Relaxed structures: YSc3In2N6

The amount of Hg in YSc3In2N6 was varied, by putting it in place of one In atom (site 1 of 2) in cells of 36 and 24 atoms. In each cell the atoms and the lattice relaxed.

YSc3In2N6 (C2), relaxed in r2SCAN+D3(BJ)-ATM:
{"group": "C2", "cell": {"a": 5.658, "b": 9.843, "c": 5.611, "beta": 109.57}, "sites": [["In", "2b", 0, 0.1659, 0.5], ["In", "2b", 0, 0.8348, 0.5], ["N", "4c", 0.242, 0.1624, 0.2487], ["N", "4c", 0.2427, 0.3429, 0.7574], ["N", "4c", 0.2444, 0.4941, 0.2463], ["Sc", "2a", 0, 0.0008, 0], ["Sc", "2a", 0, 0.3357, 0], ["Sc", "2b", 0, 0.4958, 0.5], ["Y", "2a", 0, 0.6681, 0]]}

Hg substituting for In (site 1 of 2) in YSc3In2N6 (C2), 16.7% Hg, spin-polarized, relaxed in r2SCAN:
36
Lattice="-0.9728 -4.9697 -5.3089 -0.9728 4.9697 -5.3089 7.5165 0 -5.2612" pbc="T T T"
In 4.631 -1.619 -13.248
In 4.642 1.645 -13.24
N 2.724 -1.562 -11.878
N 5.62 -0.057 -11.885
N 2.805 1.614 -11.916
Y 3.714 -3.305 -10.586
Sc 0.88 -1.633 -10.576
Sc 3.714 0.008 -10.586
N -0.984 -1.486 -9.374
N 4.704 -1.562 -9.294
N 1.807 -0.057 -9.287
N 4.623 1.614 -9.256
N 4.625 4.912 -9.285
Sc -0.044 -0.043 -7.955
In 2.797 -1.619 -7.924
Sc 5.625 -0.063 -7.942
In 2.785 1.645 -7.932
Sc 2.776 4.907 -7.921
N 6.519 -1.567 -6.567
N 3.776 -0.058 -6.578
N 0.954 1.614 -6.605
N 6.575 1.623 -6.579
N 0.972 4.84 -6.561
N 0.895 -1.486 -6.537
Y 1.85 -3.295 -5.309
Sc -0.969 -1.633 -5.335
Sc 4.687 -1.62 -5.277
Sc 1.834 0.004 -5.273
Y -0.966 1.674 -5.293
N -0.07 -3.356 -3.997
N 2.855 -1.567 -3.987
N -0.088 -0.13 -4.041
N 2.798 1.623 -3.975
In 0.928 -1.654 -2.647
Hg 0.928 1.646 -2.646
Sc 0.023 0.004 -0.02

Hg substituting for In (site 1 of 2) in YSc3In2N6 (C2), 16.7% Hg, spin-polarized, relaxed in PBEsol:
36
Lattice="-0.9679 -4.9451 -5.2749 -0.9679 4.9451 -5.2749 7.4777 0 -5.2274" pbc="T T T"
In 4.606 -1.612 -13.163
In 4.618 1.636 -13.156
N 2.705 -1.548 -11.793
N 5.599 -0.056 -11.803
N 2.787 1.598 -11.832
Y 3.695 -3.286 -10.518
Sc 0.876 -1.625 -10.505
Sc 3.695 0.009 -10.518
N -0.973 -1.478 -9.32
N -1.035 1.598 -9.255
N 4.684 -1.548 -9.244
N 1.79 -0.056 -9.233
N 4.602 1.598 -9.204
In 2.783 -1.612 -7.873
Sc 5.595 -0.062 -7.892
Sc -0.044 -0.043 -7.904
In 2.771 1.636 -7.88
In -0.044 3.295 -7.904
Sc 2.762 4.883 -7.869
N 0.946 1.598 -6.554
N 6.482 -1.553 -6.517
N 0.884 -1.478 -6.489
N 3.764 -0.058 -6.529
N 6.541 1.61 -6.534
N 0.969 4.819 -6.514
Y 1.841 -3.276 -5.276
Sc -0.965 -1.625 -5.304
Y -0.961 1.669 -5.258
Sc 4.662 -1.61 -5.243
Sc 1.822 0.006 -5.232
N 2.843 -1.553 -3.97
N -0.09 -0.126 -4.02
N 5.561 -0.058 -3.957
N 2.784 1.61 -3.953
Hg 0.924 1.636 -2.63
Sc 0.026 0.006 -0.027

Hg substituting for In (site 1 of 2) in YSc3In2N6 (C2), 25% Hg, spin-polarized, relaxed in r2SCAN:
24
Lattice="-5.6556 0 -0.0508 -2.8278 4.987 -0.0254 -1.9798 0 -10.6262" pbc="T T T"
Y -4.823 1.677 -10.635
N -3.878 3.502 -9.414
N -6.779 4.845 -9.423
N -6.726 1.624 -9.345
Hg -2.899 1.642 -7.982
In -5.727 3.367 -8.008
Sc -8.554 4.905 -8.033
N -4.727 1.624 -6.67
N -7.575 3.502 -6.602
N -4.674 4.845 -6.593
Y -6.63 1.677 -5.381
Sc -3.777 0.002 -5.337
Sc -3.773 3.353 -5.322
N -8.532 4.945 -4.066
N -2.884 1.624 -4.023
N -5.626 3.409 -4.049
In -4.737 1.655 -2.695
In -7.564 3.35 -2.72
Sc -4.737 4.937 -2.695
N -6.589 1.624 -1.366
N -6.597 4.945 -1.375
N -3.847 3.409 -1.34
Sc -5.7 3.353 -0.067
Sc -0.04 0.002 -0.001

Hg substituting for In (site 1 of 2) in YSc3In2N6 (C2), 25% Hg, spin-polarized, relaxed in PBEsol:
24
Lattice="-5.6265 0 -0.0513 -2.8132 4.9618 -0.0256 -1.9711 0 -10.5556" pbc="T T T"
Sc -2.016 0.005 -10.553
Y -4.805 1.671 -10.561
N -3.857 3.487 -9.357
N -6.753 4.822 -9.366
N -6.696 1.609 -9.287
In -5.698 3.348 -7.955
Sc -8.511 4.881 -7.981
Hg -2.885 1.633 -7.93
N -4.701 1.609 -6.624
N -7.54 3.487 -6.553
N -4.643 4.822 -6.544
Sc -3.754 0.005 -5.306
Y -6.592 1.671 -5.349
Sc -3.752 3.336 -5.288
N -2.864 1.609 -4.004
N -5.592 3.396 -4.031
N -8.494 4.921 -4.045
In -4.713 1.646 -2.677
In -7.526 3.332 -2.703
Sc -4.713 4.913 -2.677
N -6.561 1.609 -1.351
N -6.557 4.921 -1.361
N -3.833 3.396 -1.324
Sc -5.673 3.336 -0.066

Hg substituting for In (site 1 of 2) in YSc3In2N6 (C2), 25% Hg, spin-polarized, relaxed in r2SCAN+D3(BJ)-ATM:
24
Lattice="-5.6431 0 -0.0485 -2.8216 4.9732 -0.0243 -1.9713 0 -10.5985" pbc="T T T"
Y -4.808 1.673 -10.606
N -3.865 3.492 -9.387
N -6.759 4.832 -9.395
N -6.707 1.619 -9.318
Hg -2.889 1.64 -7.961
In -5.711 3.358 -7.985
Sc -8.532 4.894 -8.01
N -4.714 1.619 -6.653
N -7.557 3.492 -6.583
N -4.663 4.832 -6.575
Y -6.613 1.673 -5.365
Sc -3.767 0.002 -5.322
Sc -3.763 3.342 -5.308
N -8.511 4.931 -4.052
N -2.875 1.62 -4.011
N -5.612 3.399 -4.037
In -4.725 1.65 -2.686
In -7.547 3.339 -2.71
Sc -4.725 4.924 -2.686
N -6.575 1.62 -1.361
N -6.582 4.931 -1.369
N -3.839 3.399 -1.335
Sc -5.687 3.342 -0.064
Sc -0.04 0.002 -0.001
